Relaxed structures: PdNi6

Biaxial strain was applied to PdNi6 in the (010) plane. Positive strain is tensile. The atoms and the rest of the lattice relaxed, so that the only stress is the imposed one.

PdNi6 (Immm), -0.8% biaxial strain in the (010) plane, spin-polarized, relaxed in PBEsol (VASP):
{"group": "Immm", "cell": {"a": 2.508, "b": 3.497, "c": 17.539}, "sites": [["Ni", "4i", 0, 0, 0.1472], ["Ni", "4i", 0, 0, 0.2844], ["Ni", "4i", 0, 0, 0.4213], ["Pd", "2a", 0, 0, 0]]}

PdNi6 (Immm), +0.8% biaxial strain in the (010) plane, spin-polarized, relaxed in PBEsol (VASP):
{"group": "Immm", "cell": {"a": 2.548, "b": 3.423, "c": 17.822}, "sites": [["Ni", "4i", 0, 0, 0.1474], ["Ni", "4i", 0, 0, 0.2842], ["Ni", "4i", 0, 0, 0.4204], ["Pd", "2a", 0, 0, 0]]}

PdNi6 (Immm), +1.6% biaxial strain in the (010) plane, spin-polarized, relaxed in PBEsol (VASP):
{"group": "Immm", "cell": {"a": 2.568, "b": 3.385, "c": 17.963}, "sites": [["Ni", "4i", 0, 0, 0.1475], ["Ni", "4i", 0, 0, 0.2842], ["Ni", "4i", 0, 0, 0.42], ["Pd", "2a", 0, 0, 0]]}

PdNi6 (Immm), +1.6% biaxial strain in the (010) plane, other dimensions held, spin-polarized, relaxed in PBEsol (VASP):
{"group": "Immm", "cell": {"a": 2.568, "b": 3.46, "c": 17.963}, "sites": [["Ni", "4i", 0, 0, 0.1474], ["Ni", "4i", 0, 0, 0.2842], ["Ni", "4i", 0, 0, 0.4203], ["Pd", "2a", 0, 0, 0]]}
